Relaxed structures: WCo3

Films of WCo3 with (100) faces were cut to different thicknesses. Each has the bulk's composition, and bare surfaces. Indices refer to the conventional cell of the ordered crystal (Pmmn). On the hexagonal axes of the simpler crystal in which Co and W aren't told apart, (100) is of the type {0001}. The in-plane lattice was held at the bulk's, and all atoms relaxed.

WCo3 (Pmmn), spin-polarized, relaxed in r2SCAN:
{"group": "Pmmn", "origin": 2, "cell": {"a": 4.09, "b": 5.076, "c": 4.4}, "sites": [["Co", "2b", 0.25, 0.75, 0.1828], ["Co", "4e", 0.25, 0.0015, 0.6661], ["W", "2a", 0.25, 0.25, 0.1625]]}

WCo3 (Pmmn), spin-polarized, relaxed in PBEsol:
{"group": "Pmmn", "origin": 2, "cell": {"a": 4.036, "b": 5.054, "c": 4.4}, "sites": [["Co", "2b", 0.25, 0.75, 0.1826], ["Co", "4e", 0.25, 0.0026, 0.6647], ["W", "2a", 0.25, 0.25, 0.1616]]}

The (100) surface of WCo3 (Pmmn), 4.0 Å film, spin-polarized, relaxed in r2SCAN:
8
Lattice="5.0763 0 0 0 4.4003 0 0 0 15.0183" pbc="T T F"
Co 0 0.807 6.538
Co 1.236 2.948 6.464
Co 3.84 2.948 6.464
W 2.538 0.731 6.624
W 0 3.669 8.394
Co 2.538 3.593 8.48
Co 1.302 1.453 8.554
Co 3.774 1.453 8.554

The (100) surface of WCo3 (Pmmn), 4.0 Å film, spin-polarized, relaxed in PBEsol:
8
Lattice="5.0536 0 0 0 4.4005 0 0 0 15.0183" pbc="T T F"
Co 0 0.751 6.539
Co 1.224 2.931 6.526
Co 3.83 2.931 6.526
W 2.527 0.699 6.595
W 0 3.702 8.424
Co 1.303 1.47 8.493
Co 3.751 1.47 8.493
Co 2.527 3.649 8.479

The (100) surface of WCo3 (Pmmn), 6.1 Å film, spin-polarized, relaxed in r2SCAN:
12
Lattice="5.0763 0 0 0 4.4003 0 0 0 17.0367" pbc="T T F"
Co 0 0.775 6.481
Co 1.238 2.933 6.495
Co 3.838 2.933 6.495
W 2.538 0.725 6.573
Co 1.267 1.453 8.518
Co 3.809 1.453 8.518
Co 2.538 3.635 8.518
W 0 3.692 8.518
W 2.538 0.725 10.464
Co 1.238 2.933 10.542
Co 3.838 2.933 10.542
Co 0 0.775 10.555

The (100) surface of WCo3 (Pmmn), 6.1 Å film, spin-polarized, relaxed in PBEsol:
12
Lattice="5.0536 0 0 0 4.4005 0 0 0 17.0367" pbc="T T F"
Co 0 0.762 6.503
Co 1.225 2.937 6.534
Co 3.828 2.937 6.534
W 2.527 0.728 6.576
Co 1.26 1.458 8.518
Co 3.793 1.458 8.518
Co 2.527 3.631 8.518
W 0 3.691 8.518
W 2.527 0.728 10.46
Co 0 0.762 10.533
Co 1.225 2.937 10.502
Co 3.828 2.937 10.502

The (100) surface of WCo3 (Pmmn), 8.1 Å film, spin-polarized, relaxed in r2SCAN:
16
Lattice="5.0763 0 0 0 4.4003 0 0 0 19.055" pbc="T T F"
Co 1.226 3.011 6.421
Co 3.85 3.011 6.421
Co 0 0.866 6.5
W 2.538 0.82 6.567
Co 2.538 3.623 8.443
Co 1.267 1.464 8.519
Co 3.809 1.464 8.519
W 0 3.698 8.478
Co 1.271 2.936 10.536
Co 3.806 2.936 10.536
W 2.538 0.703 10.577
Co 0 0.777 10.612
W 0 3.58 12.488
Co 1.312 1.39 12.634
Co 3.764 1.39 12.634
Co 2.538 3.534 12.555

The (100) surface of WCo3 (Pmmn), 8.1 Å film, spin-polarized, relaxed in PBEsol:
16
Lattice="5.0536 0 0 0 4.4005 0 0 0 19.055" pbc="T T F"
Co 0 0.751 6.501
Co 1.223 2.933 6.522
Co 3.831 2.933 6.522
W 2.527 0.717 6.589
Co 1.258 1.464 8.519
Co 3.796 1.464 8.519
Co 2.527 3.619 8.485
W 0 3.689 8.496
Co 1.269 2.936 10.536
Co 3.785 2.936 10.536
W 2.527 0.712 10.559
Co 0 0.782 10.571
Co 1.304 1.468 12.533
Co 3.75 1.468 12.533
W 0 3.684 12.466
Co 2.527 3.65 12.554
